Relaxed structures: Zr

Shear strain was applied to pure Zr between [11-20] and [0001]. The strain is the decrease of the right angle between them, in hundredths of a radian. Only the atoms relaxed in the strained cells.

Zr (P63/mmc), relaxed in rev-vdW-DF2 (VASP):
{"group": "P6_3/mmc", "cell": {"a": 3.203, "c": 5.15}, "sites": [["Zr", "2c", "1/3", "2/3", 0.25]]}

Zr (P63/mmc), relaxed in SCAN+rVV10 (VASP):
{"group": "P6_3/mmc", "cell": {"a": 3.224, "c": 5.155}, "sites": [["Zr", "2c", "1/3", "2/3", 0.25]]}

Zr (P63/mmc), +1.5% shear strain between [11-20] and [0001], relaxed in r2SCAN (our DFT code):
{"group": "C2/c", "cell": {"a": 3.241, "b": 5.614, "c": 5.168, "beta": 90.86}, "sites": [["Zr", "4e", 0, 0.3331, 0.75]]}

Zr (P63/mmc), +1.5% shear strain between [11-20] and [0001], relaxed in PBEsol (our DFT code):
{"group": "C2/c", "cell": {"a": 3.182, "b": 5.511, "c": 5.125, "beta": 90.86}, "sites": [["Zr", "4e", 0, 0.3336, 0.75]]}

Zr (P63/mmc), +1.5% shear strain between [11-20] and [0001], relaxed in rev-vdW-DF2 (VASP):
{"group": "C2/c", "cell": {"a": 3.203, "b": 5.547, "c": 5.15, "beta": 90.86}, "sites": [["Zr", "4e", 0, 0.3338, 0.75]]}

Zr (P63/mmc), +1.5% shear strain between [11-20] and [0001], relaxed in SCAN+rVV10 (VASP):
{"group": "C2/c", "cell": {"a": 3.224, "b": 5.583, "c": 5.155, "beta": 90.86}, "sites": [["Zr", "4e", 0, 0.3337, 0.75]]}

Zr (P63/mmc), +3% shear strain between [11-20] and [0001], relaxed in r2SCAN (our DFT code):
{"group": "C2/c", "cell": {"a": 3.242, "b": 5.614, "c": 5.168, "beta": 91.72}, "sites": [["Zr", "4e", 0, 0.3336, 0.75]]}

Zr (P63/mmc), +3% shear strain between [11-20] and [0001], relaxed in PBEsol (our DFT code):
{"group": "C2/c", "cell": {"a": 3.182, "b": 5.511, "c": 5.125, "beta": 91.72}, "sites": [["Zr", "4e", 0, 0.3344, 0.75]]}

Zr (P63/mmc), +3% shear strain between [11-20] and [0001], relaxed in rev-vdW-DF2 (VASP):
{"group": "C2/c", "cell": {"a": 3.203, "b": 5.547, "c": 5.151, "beta": 91.72}, "sites": [["Zr", "4e", 0, 0.3337, 0.75]]}

Zr (P63/mmc), +3% shear strain between [11-20] and [0001], relaxed in SCAN+rVV10 (VASP):
{"group": "C2/c", "cell": {"a": 3.224, "b": 5.583, "c": 5.155, "beta": 91.72}, "sites": [["Zr", "4e", 0, 0.3335, 0.75]]}

Zr (P63/mmc), +4.5% shear strain between [11-20] and [0001], relaxed in r2SCAN (our DFT code):
{"group": "C2/c", "cell": {"a": 3.242, "b": 5.614, "c": 5.169, "beta": 92.58}, "sites": [["Zr", "4e", 0, 0.3339, 0.75]]}

Zr (P63/mmc), +4.5% shear strain between [11-20] and [0001], relaxed in PBEsol (our DFT code):
{"group": "C2/c", "cell": {"a": 3.182, "b": 5.511, "c": 5.126, "beta": 92.58}, "sites": [["Zr", "4e", 0, 0.3345, 0.75]]}

Zr (P63/mmc), +4.5% shear strain between [11-20] and [0001], relaxed in rev-vdW-DF2 (VASP):
{"group": "C2/c", "cell": {"a": 3.203, "b": 5.547, "c": 5.151, "beta": 92.58}, "sites": [["Zr", "4e", 0, 0.3342, 0.75]]}

Zr (P63/mmc), +4.5% shear strain between [11-20] and [0001], relaxed in SCAN+rVV10 (VASP):
{"group": "C2/c", "cell": {"a": 3.224, "b": 5.583, "c": 5.156, "beta": 92.58}, "sites": [["Zr", "4e", 0, 0.3336, 0.75]]}
